Relaxed structures: ScInAl2N4

In ScInAl2N4, every In atom was replaced by Ga or Y. Each began in the structure of ScInAl2N4, and the atoms and the lattice relaxed within its symmetry.

ScYAl2N4 (P2/m), held on the lattice of ScInAl2N4, relaxed in HSE06 (VASP):
{"group": "P2/m", "cell": {"a": 5.249, "b": 3.056, "c": 5.313, "beta": 109.21}, "sites": [["Al", "1b", 0, 0.5, 0], ["Al", "1d", 0.5, 0, 0], ["N", "2m", 0.2505, 0, 0.2251], ["N", "2n", 0.2675, 0.5, 0.7807], ["Sc", "1h", 0.5, 0.5, 0.5], ["Y", "1c", 0, 0, 0.5]]}
